Relaxed structures: ZnSnP2

Biaxial strain was applied to ZnSnP2 in the (001) plane. Positive strain is tensile. The atoms and the rest of the lattice relaxed, so that the only stress is the imposed one.

ZnSnP2 (I-42d), relaxed in PBEsol (VASP):
{"group": "I-42d", "cell": {"a": 5.623, "c": 11.282}, "sites": [["P", "8d", 0.226, 0.75, 0.125], ["Sn", "4b", 0, 0, 0.5], ["Zn", "4a", 0, 0, 0]]}

ZnSnP2 (I-42d), -1% biaxial strain in the (001) plane, relaxed in PBEsol (VASP):
{"group": "I-42d", "cell": {"a": 5.567, "c": 11.393}, "sites": [["P", "8d", 0.2251, 0.75, 0.125], ["Sn", "4b", 0, 0, 0.5], ["Zn", "4a", 0, 0, 0]]}

ZnSnP2 (I-42d), +1% biaxial strain in the (001) plane, relaxed in PBEsol (VASP):
{"group": "I-42d", "cell": {"a": 5.68, "c": 11.17}, "sites": [["P", "8d", 0.2269, 0.75, 0.125], ["Sn", "4b", 0, 0, 0.5], ["Zn", "4a", 0, 0, 0]]}

ZnSnP2 (I-42d), +2% biaxial strain in the (001) plane, relaxed in PBEsol (VASP):
{"group": "I-42d", "cell": {"a": 5.736, "c": 11.056}, "sites": [["P", "8d", 0.2277, 0.75, 0.125], ["Sn", "4b", 0, 0, 0.5], ["Zn", "4a", 0, 0, 0]]}

ZnSnP2 (I-42d), +2% biaxial strain in the (001) plane, other dimensions held, relaxed in PBEsol (VASP):
{"group": "I-42d", "cell": {"a": 5.736, "c": 11.282}, "sites": [["P", "8d", 0.228, 0.75, 0.125], ["Sn", "4b", 0, 0, 0.5], ["Zn", "4a", 0, 0, 0]]}
